Computed properties of CaCu2Sn (R-3m)

CaCu2Sn was modelled from CaPd2Sn (R-3m) by replacing Pd by Cu.

Method
We optimised the atoms and lattice with plane-wave r2SCAN in our DFT code, keeping the symmetry. For comparison we relaxed it with the hybrid HSE06 (our DFT code).

Computing times, on virtual CPUs of a shared AMD EPYC server
Method | k-points | One run
r2SCAN (our DFT code) | 9×9×9 | 37 s on 1 CPU
r2SCAN+rVV10 (our DFT code) | 9×9×9 | 21 s on 1 CPU
HSE06 (our DFT code) | 7×7×7 | 70 s on 2 CPUs
One run is the wall time to compute the 4-atom cell from scratch, at fixed geometry with those k-points, plus any analysis of its bands, orbitals and charges, which differs between methods.

The plasma energy is the unscreened one, from the bands' slopes on the Fermi surface, which was sampled on a fine grid of its own, and not on the k-mesh. It is not the plasmon's energy, which is shifted by transitions between bands. Among metals that have been measured, Drude fits to optical data mostly come within 10% of such values for simple and noble metals. They are up to about 40% lower for transition metals and their compounds, and lower still for strongly correlated ones. The mean over directions is a root mean square, and can be far from the value in any one direction: here the values in the basal plane and along c differ by a factor of up to 1.8. The resistivity is only the part that phonons cause in a perfect, ordered crystal, by the Boltzmann equation with harmonic phonons and no thermal expansion. In tests, half of 74 compounds measured 1.1 to 2 times r2SCAN's value, or 1.2 to 2.1 times PBEsol's, in part from their defects. A quarter measured more, carbides often several times as much, and a few about a third less than was computed. The mean over directions is the inverse of the mean conductivity, and is near a polycrystal's value. HSE06 tends to make a metal's bands too wide and its moments too large, so a GGA is often nearer to measurement.

Structure
The crystal is trigonal (R-3m). Its primitive cell in POSCAR format:
CaCu2Sn
1.0
2.2136 1.278 4.8847
-2.2136 1.278 4.8847
0 -2.556 4.8847
Ca Cu Sn
1 2 1
Direct
0 0 0
0.197 0.197 0.197
0.803 0.803 0.803
0.5 0.5 0.5

Properties
Formation energy (eV/atom): r2SCAN gives −0.258, HSE06 gives −0.295
Volume per atom (Å³): r2SCAN gives 20.73, HSE06 gives 21.14
Resistivity from phonons at 300 K (mean over directions), in μΩ cm: r2SCAN gives 20.9
Drude plasma energy (mean over directions), in eV: r2SCAN gives 4.64

It has no band gap in r2SCAN. It has none in HSE06 either. Local-orbital LDA in the program SIESTA has no result, as it relaxes the parent to another structure.

Stability
At 0 K, r2SCAN finds no imaginary vibration in a supercell of 256 atoms.